Relaxed structures: Ag5Al7

In Ag5Al7, every Ag atom was replaced by Co, Ni, Cu or Pt. Each began in the structure of Ag5Al7, and the atoms and the lattice relaxed within its symmetry.

Ag5Al7 (Amm2), relaxed in SG4 (VASP):
{"group": "Amm2", "cell": {"a": 3.88, "b": 6.139, "c": 16.379}, "sites": [["Ag", "2a", 0, 0, 0.0014], ["Ag", "2a", 0, 0, 0.4978], ["Ag", "2a", 0, 0, 0.8295], ["Ag", "4e", 0.5, 0.2483, 0.5919], ["Al", "2a", 0, 0, 0.1675], ["Al", "2a", 0, 0, 0.3349], ["Al", "2a", 0, 0, 0.6663], ["Al", "4e", 0.5, 0.243, 0.9229], ["Al", "4e", 0.5, 0.247, 0.2558]]}

Ag5Al7 (Amm2), relaxed in r2SCAN (our DFT code):
{"group": "Amm2", "cell": {"a": 3.895, "b": 6.155, "c": 16.46}, "sites": [["Ag", "2a", 0, 0, 0.0014], ["Ag", "2a", 0, 0, 0.4974], ["Ag", "2a", 0, 0, 0.8296], ["Ag", "4e", 0.5, 0.2482, 0.5921], ["Al", "2a", 0, 0, 0.1689], ["Al", "2a", 0, 0, 0.3348], ["Al", "2a", 0, 0, 0.6673], ["Al", "4e", 0.5, 0.2441, 0.9218], ["Al", "4e", 0.5, 0.2457, 0.2557]]}

Ag5Al7 (Amm2), relaxed in HSE06 (our DFT code):
{"group": "Amm2", "cell": {"a": 3.91, "b": 6.245, "c": 16.475}, "sites": [["Ag", "2a", 0, 0, 0.0015], ["Ag", "2a", 0, 0, 0.4972], ["Ag", "2a", 0, 0, 0.829], ["Ag", "4e", 0.5, 0.2478, 0.5923], ["Al", "2a", 0, 0, 0.1689], ["Al", "2a", 0, 0, 0.3347], ["Al", "2a", 0, 0, 0.667], ["Al", "4e", 0.5, 0.2426, 0.9219], ["Al", "4e", 0.5, 0.2449, 0.256]]}

Co5Al7 (Amm2), spin-polarized, relaxed in HSE06 (our DFT code) (doubtful):
{"group": "Amm2", "cell": {"a": 3.786, "b": 5.439, "c": 15.767}, "sites": [["Al", "2a", 0, 0, 0.1521], ["Al", "2a", 0, 0, 0.3398], ["Al", "2a", 0, 0, 0.6602], ["Al", "4e", 0.5, 0.2431, 0.7519], ["Al", "4e", 0.5, 0.244, 0.933], ["Co", "2a", 0, 0, 0.5032], ["Co", "2a", 0, 0, 0.8374], ["Co", "2a", 0, 0, 0.9959], ["Co", "4e", 0.5, 0.2475, 0.0902]]}

Ni5Al7 (Amm2), relaxed in r2SCAN (our DFT code):
{"group": "Amm2", "cell": {"a": 3.565, "b": 5.476, "c": 15.712}, "sites": [["Al", "2a", 0, 0, 0.1513], ["Al", "2a", 0, 0, 0.3405], ["Al", "2a", 0, 0, 0.6524], ["Al", "4e", 0.5, 0.2386, 0.9365], ["Al", "4e", 0.5, 0.2416, 0.7533], ["Ni", "2a", 0, 0, 0.0002], ["Ni", "2a", 0, 0, 0.4953], ["Ni", "2a", 0, 0, 0.8319], ["Ni", "4e", 0.5, 0.2484, 0.5938]]}

Ni5Al7 (Amm2), relaxed in HSE06 (our DFT code):
{"group": "Amm2", "cell": {"a": 3.517, "b": 5.559, "c": 15.85}, "sites": [["Al", "2a", 0, 0, 0.1495], ["Al", "2a", 0, 0, 0.3404], ["Al", "2a", 0, 0, 0.6492], ["Al", "4e", 0.5, 0.2367, 0.939], ["Al", "4e", 0.5, 0.2391, 0.7531], ["Ni", "2a", 0, 0, 0.0003], ["Ni", "2a", 0, 0, 0.4927], ["Ni", "2a", 0, 0, 0.8323], ["Ni", "4e", 0.5, 0.2488, 0.5951]]}

Cu5Al7 (Amm2), relaxed in r2SCAN (our DFT code):
{"group": "Amm2", "cell": {"a": 3.734, "b": 5.517, "c": 15.979}, "sites": [["Al", "2a", 0, 0, 0.1572], ["Al", "2a", 0, 0, 0.3406], ["Al", "2a", 0, 0, 0.6592], ["Al", "4e", 0.5, 0.2447, 0.93], ["Al", "4e", 0.5, 0.2474, 0.7539], ["Cu", "2a", 0, 0, 0.0015], ["Cu", "2a", 0, 0, 0.5024], ["Cu", "2a", 0, 0, 0.8349], ["Cu", "4e", 0.5, 0.2493, 0.5876]]}

Cu5Al7 (Amm2), relaxed in HSE06 (our DFT code):
{"group": "Amm2", "cell": {"a": 3.777, "b": 5.559, "c": 16.139}, "sites": [["Al", "2a", 0, 0, 0.1573], ["Al", "2a", 0, 0, 0.3406], ["Al", "2a", 0, 0, 0.6594], ["Al", "4e", 0.5, 0.2452, 0.9299], ["Al", "4e", 0.5, 0.2482, 0.7539], ["Cu", "2a", 0, 0, 0.0013], ["Cu", "2a", 0, 0, 0.5024], ["Cu", "2a", 0, 0, 0.8348], ["Cu", "4e", 0.5, 0.2494, 0.5877]]}

Pt5Al7 (Amm2), relaxed in SG4 (VASP):
{"group": "Amm2", "cell": {"a": 3.829, "b": 5.689, "c": 16.372}, "sites": [["Al", "2a", 0, 0, 0.1557], ["Al", "2a", 0, 0, 0.3338], ["Al", "2a", 0, 0, 0.6595], ["Al", "4e", 0.5, 0.2396, 0.9337], ["Al", "4e", 0.5, 0.2498, 0.2569], ["Pt", "2a", 0, 0, 0.4873], ["Pt", "2a", 0, 0, 0.8212], ["Pt", "2a", 0, 0, 0.9961], ["Pt", "4e", 0.5, 0.2482, 0.602]]}

Pt5Al7 (Amm2), relaxed in r2SCAN (our DFT code):
{"group": "Amm2", "cell": {"a": 3.817, "b": 5.742, "c": 16.453}, "sites": [["Al", "2a", 0, 0, 0.1556], ["Al", "2a", 0, 0, 0.3336], ["Al", "2a", 0, 0, 0.6598], ["Al", "4e", 0.5, 0.2387, 0.9338], ["Al", "4e", 0.5, 0.2494, 0.257], ["Pt", "2a", 0, 0, 0.4855], ["Pt", "2a", 0, 0, 0.82], ["Pt", "2a", 0, 0, 0.9958], ["Pt", "4e", 0.5, 0.2481, 0.6034]]}

Pt5Al7 (Amm2), relaxed in HSE06 (our DFT code):
{"group": "Amm2", "cell": {"a": 3.816, "b": 5.74, "c": 16.48}, "sites": [["Al", "2a", 0, 0, 0.1544], ["Al", "2a", 0, 0, 0.3333], ["Al", "2a", 0, 0, 0.6594], ["Al", "4e", 0.5, 0.2383, 0.9353], ["Al", "4e", 0.5, 0.2499, 0.7568], ["Pt", "2a", 0, 0, 0.4851], ["Pt", "2a", 0, 0, 0.82], ["Pt", "2a", 0, 0, 0.9956], ["Pt", "4e", 0.5, 0.2481, 0.6034]]}

Pt5Al7 (Amm2), held on the lattice of Ag5Al7, relaxed in PBEsol (our DFT code):
{"group": "Amm2", "cell": {"a": 3.881, "b": 6.16, "c": 16.346}, "sites": [["Al", "2a", 0, 0, 0.1519], ["Al", "2a", 0, 0, 0.3332], ["Al", "2a", 0, 0, 0.656], ["Al", "4e", 0.5, 0.2373, 0.939], ["Al", "4e", 0.5, 0.2393, 0.7573], ["Pt", "2a", 0, 0, 0.4852], ["Pt", "2a", 0, 0, 0.8183], ["Pt", "2a", 0, 0, 0.9947], ["Pt", "4e", 0.5, 0.248, 0.6035]]}

Pt5Al7 (Amm2), held on the lattice of Ag5Al7, relaxed in r2SCAN (our DFT code):
{"group": "Amm2", "cell": {"a": 3.895, "b": 6.154, "c": 16.462}, "sites": [["Al", "2a", 0, 0, 0.1516], ["Al", "2a", 0, 0, 0.333], ["Al", "2a", 0, 0, 0.6567], ["Al", "4e", 0.5, 0.2371, 0.9392], ["Al", "4e", 0.5, 0.2409, 0.7572], ["Pt", "2a", 0, 0, 0.4837], ["Pt", "2a", 0, 0, 0.8169], ["Pt", "2a", 0, 0, 0.9945], ["Pt", "4e", 0.5, 0.2479, 0.6047]]}

Pt5Al7 (Amm2), held on the lattice of Ag5Al7, relaxed in HSE06 (our DFT code):
{"group": "Amm2", "cell": {"a": 3.91, "b": 6.245, "c": 16.475}, "sites": [["Al", "2a", 0, 0, 0.1498], ["Al", "2a", 0, 0, 0.3333], ["Al", "2a", 0, 0, 0.6555], ["Al", "4e", 0.5, 0.2361, 0.7567], ["Al", "4e", 0.5, 0.2374, 0.9418], ["Pt", "2a", 0, 0, 0.4839], ["Pt", "2a", 0, 0, 0.8162], ["Pt", "2a", 0, 0, 0.9939], ["Pt", "4e", 0.5, 0.2486, 0.6047]]}
